Computed properties of HfThI8 (I-4m2)

This crystal was built from ThCl4 (I41/amd) by replacing 50% of the Th by Hf in an ordered pattern, then replacing Cl by I.

Structure relaxed by HSE06 in our DFT code. Relaxed separately: r2SCAN (our DFT code).

Computing times, on virtual CPUs of a shared AMD EPYC server
Method | k-points | One run
HSE06 (our DFT code) | 4×4×4 | 68 s on 6 CPUs
r2SCAN (our DFT code) | 4×4×4 | 75 s on 1 CPU
r2SCAN+D3(BJ)+SOC (our DFT code) | 4×4×4 | 71 s on 12 CPUs
CAM-B3LYP+SOC (our DFT code) | 2×2×2 | 1.9 min on 8 CPUs
One run is the wall time to compute the 10-atom cell from scratch, at fixed geometry with those k-points, plus any analysis of its bands, orbitals and charges, which differs between methods. Semilocal runs correct the energies, forces and stresses of CAM-B3LYP+SOC (our DFT code) for a coarse k-mesh, and a single run's time leaves them out.

Spin-orbit coupling is left out of the properties listed below, though the crystal holds I and Th. The formation energy's elemental references include the I2 molecule.

Band gap (eV): HSE06 gives 2.36, r2SCAN gives 1.86
Formation energy (eV/atom): HSE06 gives −1.196, r2SCAN gives −1.296
Volume per atom (Å³): HSE06 gives 38.74, r2SCAN gives 39.18
Harmonic-mean electron mass (m_e): r2SCAN gives 0.969

In HSE06 the gap is indirect. CAM-B3LYP typically makes a semiconductor's gap 2.5 eV too wide. The hybrid CAM-B3LYP+SOC in our DFT code disagrees on the band gap, giving 4.58 eV. PBEsol+SOC in the program VASP disagrees on the band gap, giving 1.16 eV.

At 0 K, HSE06 finds no imaginary vibration at the zone centre, though the hybrid CAM-B3LYP+SOC in our DFT code finds it unstable, with imaginary vibration at the zone centre (down to 42i cm⁻¹).

The crystal is tetragonal (I-4m2). Its primitive cell in JSON:
{"lattice_angstrom": [[-7.9649, -0.1015, 0.0], [3.2983, -7.2506, 0.0], [2.3333, 3.676, 6.6703]], "species": ["I", "I", "I", "I", "I", "I", "I", "I", "Hf", "Th"], "fractional": [[0.1255, 0.3244, 0.8011], [0.6158, 0.936, 0.6798], [0.064, 0.7438, 0.6798], [0.6756, 0.4767, 0.8011], [0.5233, 0.3244, 0.1989], [0.2562, 0.936, 0.3202], [0.064, 0.3842, 0.3202], [0.6756, 0.8745, 0.1989], [0.75, 0.25, 0.5], [0.0, 0.0, 0.0]]}